Cubic Sr4Ga6O12Te from first principles

This crystal was modelled from Sr4Al6O12Te (I-43m) by replacing Al by Ga.

Method
The geometry is from HSE06 (our DFT code, 420 eV cutoff) under symmetry constraints. Values from r2SCAN (our DFT code) and the machine-learned potential MACE-MPA-0 follow a separate relaxation.

Computing times, on virtual CPUs of a shared Intel Xeon server
Method | k-points | One run
HSE06 (our DFT code) | 3×3×3 | 1.9 min on 4 CPUs
r2SCAN (our DFT code) | 3×3×3 | 89 s on 1 CPU
LAK (VASP) | 3×3×3 | not given
MGGAC (VASP) | 3×3×3 | not given
LC-ωPBE (our DFT code) | 2×2×2 | 97 s on 2 CPUs
MACE-MPA-0 | n/a | 1 s on 1 CPU
One run is the wall time to compute the 23-atom cell from scratch, at fixed geometry with those k-points, plus any analysis of its bands, orbitals and charges, which differs between methods. Semilocal runs correct the energies, forces and stresses of LC-ωPBE (our DFT code) for a coarse k-mesh, and a single run's time leaves them out.

Spin-orbit coupling is left out of the properties listed below, though the crystal holds Te.

Properties
Property | HSE06 | r2SCAN | MACE-MPA-0
Band gap (eV) | 3.19 | 2.56 | n/a
Formation energy (eV/atom) | −2.282 | −2.392 | −2.340
Volume per atom (Å³) | 19.37 | 19.34 | 20.06
Bulk modulus (GPa) | n/a | n/a | 64
Harmonic-mean electron mass (m_e) | n/a | 0.374 | n/a
Shear modulus (GPa) | n/a | n/a | 19

In HSE06 the gap is nearly direct. LC-ωPBE typically makes a semiconductor's gap 4.5 eV too wide. The hybrid LC-ωPBE in our DFT code disagrees on the band gap, giving 8.22 eV.

Stability
At 0 K, HSE06 finds it unstable, with imaginary vibration at the zone centre (down to 26i cm⁻¹).

Structure
{"space_group": "I-43m (No. 217)", "abc_angstrom": [9.622, 9.622, 9.622], "angles": [90, 90, 90], "sites": [["O", "24g", 0.0562, 0.3441, 0.3441], ["Ga", "12d", 0, 0.25, 0.5], ["Sr", "8c", 0.3034, 0.3034, 0.3034], ["Te", "2a", 0, 0, 0]]}

Sr has 3 O at 2.44 and 1 Te at 3.28 Å; Ga has 4 O at 1.83 Å.